Relaxed structures: HfZrSi2O8

In HfZrSi2O8, every Zr atom was replaced by Ti, Ge or Sn. Each began in the structure of HfZrSi2O8, and the atoms and the lattice relaxed within its symmetry.

HfGeSi2O8 (I-4m2), held on the lattice of HfZrSi2O8, relaxed in PBE:
{"group": "I-4m2", "cell": {"a": 6.661, "c": 6.019}, "sites": [["Ge", "2a", 0, 0, 0], ["Hf", "2d", 0, 0.5, 0.75], ["O", "8i", 0, 0.1816, 0.6871], ["O", "8i", 0, 0.3146, 0.065], ["Si", "2b", 0, 0, 0.5], ["Si", "2c", 0, 0.5, 0.25]]}
